Relaxed structures: W2MoS4Se2

Biaxial strain was applied to a sheet of W2MoS4Se2 in its plane. Positive strain is tensile. Only the atoms relaxed in the strained cells.

A sheet of W2MoS4Se2, relaxed in LDA (VASP):
9
Lattice="8.3741 0 0 -0.5989 3.1101 0 0 0 16.3054" pbc="T T F"
Se 3.582 0.69 6.508
Se 6.02 2.772 6.516
S 0.62 1.732 6.689
W 1.802 0.347 8.236
W 7.213 1.389 8.234
Mo 4.201 2.422 8.204
S 3.614 0.696 9.742
S 0.621 1.732 9.796
S 5.99 2.766 9.753

A sheet of W2MoS4Se2, -3% biaxial strain in its plane, relaxed in PBEsol (GPAW):
9
Lattice="8.1697 0 0 -0.5843 3.0341 0 0 0 16.3054" pbc="T T F"
Se 3.495 0.673 6.464
Se 5.874 2.704 6.472
S 0.604 1.69 6.654
W 1.762 0.339 8.238
W 7.032 1.354 8.235
Mo 4.099 2.363 8.202
S 3.53 0.68 9.783
S 0.605 1.69 9.835
S 5.84 2.698 9.795

A sheet of W2MoS4Se2, -1.5% biaxial strain in its plane, relaxed in PBEsol (GPAW):
9
Lattice="8.296 0 0 -0.5933 3.081 0 0 0 16.3054" pbc="T T F"
Se 3.549 0.683 6.483
Se 5.965 2.746 6.492
S 0.614 1.716 6.671
W 1.787 0.344 8.237
W 7.143 1.376 8.235
Mo 4.161 2.399 8.203
S 3.582 0.69 9.764
S 0.615 1.716 9.817
S 5.933 2.74 9.775

A sheet of W2MoS4Se2, +1.5% biaxial strain in its plane, relaxed in PBEsol (GPAW):
9
Lattice="8.5487 0 0 -0.6114 3.1748 0 0 0 16.3054" pbc="T T F"
Se 3.655 0.704 6.52
Se 6.147 2.83 6.53
S 0.634 1.768 6.702
W 1.838 0.354 8.236
W 7.368 1.419 8.233
Mo 4.286 2.472 8.204
S 3.683 0.709 9.73
S 6.12 2.825 9.738
S 0.635 1.769 9.785

A sheet of W2MoS4Se2, +3% biaxial strain in its plane, relaxed in PBEsol (GPAW):
9
Lattice="8.675 0 0 -0.6204 3.2218 0 0 0 16.3054" pbc="T T F"
Se 3.708 0.714 6.538
Se 6.239 2.872 6.547
S 0.644 1.795 6.716
W 1.863 0.359 8.235
W 7.48 1.44 8.233
Mo 4.348 2.508 8.204
S 3.733 0.719 9.713
S 6.214 2.867 9.721
S 0.645 1.795 9.769

A sheet of W2MoS4Se2, +3% biaxial strain in its plane, relaxed in LDA (VASP):
9
Lattice="8.6244 -0.0003 0 -0.6169 3.2035 0 0 0 16.3054" pbc="T T F"
Se 3.687 0.71 6.544
Se 6.202 2.855 6.553
S 0.64 1.784 6.72
W 1.852 0.357 8.235
W 7.435 1.432 8.232
Mo 4.324 2.494 8.205
S 3.714 0.715 9.708
S 6.176 2.85 9.716
S 0.641 1.785 9.763
